Crystal record: LaRuPb (P4/nmm)

LaRuPb was derived from LaRuGe (P4/nmm) by replacing Ge by Pb.

We optimised the atoms and lattice with plane-wave r2SCAN in our DFT code, keeping the symmetry. For comparison we relaxed it with the hybrid HSE06 (our DFT code), PBEsol (our DFT code) and the machine-learned potential PET-MAD-S 1.6.

Computing times, on virtual CPUs of a shared AMD EPYC server
Method | k-points | One run
r2SCAN (our DFT code) | 9×9×6 | 59 s on 1 CPU
r2SCAN (VASP) | 9×9×6 | not given
PBEsol (our DFT code) | 9×9×6 | 33 s on 1 CPU
MS0 (VASP) | 9×9×6 | not given
r2SCAN+rVV10 (our DFT code) | 9×9×6 | 34 s on 1 CPU
HSE06 (our DFT code) | 7×7×5 | 65 s on 4 CPUs
PET-MAD-S 1.6 | n/a | under 1 s on 1 CPU
One run is the wall time to compute the 6-atom cell from scratch, at fixed geometry with those k-points, plus any analysis of its bands, orbitals and charges, which differs between methods.

HSE06 tends to make a metal's bands too wide and its moments too large, so a GGA is often nearer to measurement. The density of states is a broadened average over interpolated bands, and can be 20% or more from the value at the Fermi level itself.

Tetragonal, P4/nmm (No. 129, origin choice 1), with a = 4.684 Å, c = 7.158 Å
Pb 2c (0, 1/2, 0.216)
Ru 2a (0, 0, 0)
La 2c (1/2, 0, 0.279)

Formation energy (eV/atom): r2SCAN gives −0.400, HSE06 gives −0.449, PBEsol gives −0.277, PET-MAD-S 1.6 gives −0.388
Volume per atom (Å³): r2SCAN gives 26.17, HSE06 gives 25.98, PBEsol gives 25.21, PET-MAD-S 1.6 gives 25.92
Bulk modulus (GPa): HSE06 gives 66, PBEsol gives 69, PET-MAD-S 1.6 gives 63
Density of states at E_F (states/eV per atom): r2SCAN gives 0.96, HSE06 gives 0.77, PBEsol gives 1.02
Shear modulus (GPa): HSE06 gives 29, PBEsol gives 22, PET-MAD-S 1.6 gives 24
Highest phonon at Γ (cm⁻¹): HSE06 gives 172, PBEsol gives 167, PET-MAD-S 1.6 gives 161

It has no band gap in r2SCAN, and the states at the Fermi level are mainly La d and Ru d. It has none in HSE06 either.

At 0 K, PBEsol finds no imaginary vibration at the zone centre.